Relaxed structures: Au2AgAl

In Au2AgAl, every Ag atom was replaced by Ti or Zr. Each began in the structure of Au2AgAl, and the atoms and the lattice relaxed within its symmetry.

Au2AgAl (P4/mmm), relaxed in optB86b-vdW (VASP):
{"group": "P4/mmm", "cell": {"a": 3.111, "c": 6.895}, "sites": [["Ag", "1c", 0.5, 0.5, 0], ["Al", "1d", 0.5, 0.5, 0.5], ["Au", "2g", 0, 0, 0.2768]]}

Au2AgAl (P4/mmm), relaxed in MS1 (VASP):
{"group": "P4/mmm", "cell": {"a": 3.087, "c": 6.847}, "sites": [["Ag", "1c", 0.5, 0.5, 0], ["Al", "1d", 0.5, 0.5, 0.5], ["Au", "2g", 0, 0, 0.2785]]}

Au2AgAl (P4/mmm), relaxed in HISS (our DFT code):
{"group": "P4/mmm", "cell": {"a": 3.121, "c": 6.856}, "sites": [["Ag", "1c", 0.5, 0.5, 0], ["Al", "1d", 0.5, 0.5, 0.5], ["Au", "2g", 0, 0, 0.2802]]}

Au2TiAl (P4/mmm), spin-polarized, relaxed in r2SCAN (our DFT code):
{"group": "P4/mmm", "cell": {"a": 3.05, "c": 7.081}, "sites": [["Al", "1d", 0.5, 0.5, 0.5], ["Au", "2g", 0, 0, 0.2656], ["Ti", "1c", 0.5, 0.5, 0]]}

Au2TiAl (P4/mmm), spin-polarized, relaxed in PBEsol (our DFT code):
{"group": "P4/mmm", "cell": {"a": 3.036, "c": 7.009}, "sites": [["Al", "1d", 0.5, 0.5, 0.5], ["Au", "2g", 0, 0, 0.2611], ["Ti", "1c", 0.5, 0.5, 0]]}

Au2TiAl (P4/mmm), spin-polarized, relaxed in optB86b-vdW (VASP):
{"group": "P4/mmm", "cell": {"a": 3.062, "c": 7.03}, "sites": [["Al", "1d", 0.5, 0.5, 0.5], ["Au", "2g", 0, 0, 0.2606], ["Ti", "1c", 0.5, 0.5, 0]]}

Au2TiAl (P4/mmm), spin-polarized, relaxed in r2SCAN+D3(BJ) (our DFT code):
{"group": "P4/mmm", "cell": {"a": 3.034, "c": 7.03}, "sites": [["Al", "1d", 0.5, 0.5, 0.5], ["Au", "2g", 0, 0, 0.2658], ["Ti", "1c", 0.5, 0.5, 0]]}

Au2TiAl (P4/mmm), spin-polarized, relaxed in MS1 (VASP):
{"group": "P4/mmm", "cell": {"a": 3.049, "c": 6.981}, "sites": [["Al", "1d", 0.5, 0.5, 0.5], ["Au", "2g", 0, 0, 0.2676], ["Ti", "1c", 0.5, 0.5, 0]]}

Au2TiAl (P4/mmm), spin-polarized, relaxed in HSE06 (our DFT code):
{"group": "P4/mmm", "cell": {"a": 3.08, "c": 6.978}, "sites": [["Al", "1d", 0.5, 0.5, 0.5], ["Au", "2g", 0, 0, 0.268], ["Ti", "1c", 0.5, 0.5, 0]]}

Au2TiAl (P4/mmm), spin-polarized, relaxed in HISS (our DFT code):
{"group": "P4/mmm", "cell": {"a": 3.088, "c": 6.978}, "sites": [["Al", "1d", 0.5, 0.5, 0.5], ["Au", "2g", 0, 0, 0.2706], ["Ti", "1c", 0.5, 0.5, 0]]}

Au2ZrAl (P4/mmm), relaxed in r2SCAN (our DFT code):
{"group": "P4/mmm", "cell": {"a": 3.124, "c": 7.24}, "sites": [["Al", "1d", 0.5, 0.5, 0.5], ["Au", "2g", 0, 0, 0.2805], ["Zr", "1c", 0.5, 0.5, 0]]}

Au2ZrAl (P4/mmm), relaxed in PBEsol (our DFT code):
{"group": "P4/mmm", "cell": {"a": 3.107, "c": 7.185}, "sites": [["Al", "1d", 0.5, 0.5, 0.5], ["Au", "2g", 0, 0, 0.279], ["Zr", "1c", 0.5, 0.5, 0]]}

Au2ZrAl (P4/mmm), relaxed in optB86b-vdW (VASP):
{"group": "P4/mmm", "cell": {"a": 3.131, "c": 7.212}, "sites": [["Al", "1d", 0.5, 0.5, 0.5], ["Au", "2g", 0, 0, 0.2781], ["Zr", "1c", 0.5, 0.5, 0]]}

Au2ZrAl (P4/mmm), relaxed in r2SCAN+D3(BJ) (our DFT code):
{"group": "P4/mmm", "cell": {"a": 3.105, "c": 7.205}, "sites": [["Al", "1d", 0.5, 0.5, 0.5], ["Au", "2g", 0, 0, 0.281], ["Zr", "1c", 0.5, 0.5, 0]]}

Au2ZrAl (P4/mmm), relaxed in MS1 (VASP):
{"group": "P4/mmm", "cell": {"a": 3.121, "c": 7.142}, "sites": [["Al", "1d", 0.5, 0.5, 0.5], ["Au", "2g", 0, 0, 0.2821], ["Zr", "1c", 0.5, 0.5, 0]]}

Au2ZrAl (P4/mmm), relaxed in HSE06 (our DFT code):
{"group": "P4/mmm", "cell": {"a": 3.15, "c": 7.137}, "sites": [["Al", "1d", 0.5, 0.5, 0.5], ["Au", "2g", 0, 0, 0.281], ["Zr", "1c", 0.5, 0.5, 0]]}

Au2ZrAl (P4/mmm), relaxed in HISS (our DFT code):
{"group": "P4/mmm", "cell": {"a": 3.151, "c": 7.11}, "sites": [["Al", "1d", 0.5, 0.5, 0.5], ["Au", "2g", 0, 0, 0.2812], ["Zr", "1c", 0.5, 0.5, 0]]}

Au2ZrAl (P4/mmm), held on the lattice of Au2AgAl, relaxed in r2SCAN (our DFT code):
{"group": "P4/mmm", "cell": {"a": 3.1, "c": 6.942}, "sites": [["Al", "1d", 0.5, 0.5, 0.5], ["Au", "2g", 0, 0, 0.2822], ["Zr", "1c", 0.5, 0.5, 0]]}

Au2ZrAl (P4/mmm), held on the lattice of Au2AgAl, relaxed in PBEsol (our DFT code):
{"group": "P4/mmm", "cell": {"a": 3.092, "c": 6.819}, "sites": [["Al", "1d", 0.5, 0.5, 0.5], ["Au", "2g", 0, 0, 0.2812], ["Zr", "1c", 0.5, 0.5, 0]]}

Au2ZrAl (P4/mmm), held on the lattice of Au2AgAl, relaxed in optB86b-vdW (VASP):
{"group": "P4/mmm", "cell": {"a": 3.111, "c": 6.895}, "sites": [["Al", "1d", 0.5, 0.5, 0.5], ["Au", "2g", 0, 0, 0.2804], ["Zr", "1c", 0.5, 0.5, 0]]}

Au2ZrAl (P4/mmm), held on the lattice of Au2AgAl, relaxed in r2SCAN+D3(BJ) (our DFT code):
{"group": "P4/mmm", "cell": {"a": 3.081, "c": 6.89}, "sites": [["Al", "1d", 0.5, 0.5, 0.5], ["Au", "2g", 0, 0, 0.2826], ["Zr", "1c", 0.5, 0.5, 0]]}

Au2ZrAl (P4/mmm), held on the lattice of Au2AgAl, relaxed in MS1 (VASP):
{"group": "P4/mmm", "cell": {"a": 3.087, "c": 6.847}, "sites": [["Al", "1d", 0.5, 0.5, 0.5], ["Au", "2g", 0, 0, 0.2833], ["Zr", "1c", 0.5, 0.5, 0]]}

Au2ZrAl (P4/mmm), held on the lattice of Au2AgAl, relaxed in HSE06 (our DFT code):
{"group": "P4/mmm", "cell": {"a": 3.131, "c": 6.849}, "sites": [["Al", "1d", 0.5, 0.5, 0.5], ["Au", "2g", 0, 0, 0.2819], ["Zr", "1c", 0.5, 0.5, 0]]}

Au2ZrAl (P4/mmm), held on the lattice of Au2AgAl, relaxed in HISS (our DFT code):
{"group": "P4/mmm", "cell": {"a": 3.121, "c": 6.859}, "sites": [["Al", "1d", 0.5, 0.5, 0.5], ["Au", "2g", 0, 0, 0.2825], ["Zr", "1c", 0.5, 0.5, 0]]}
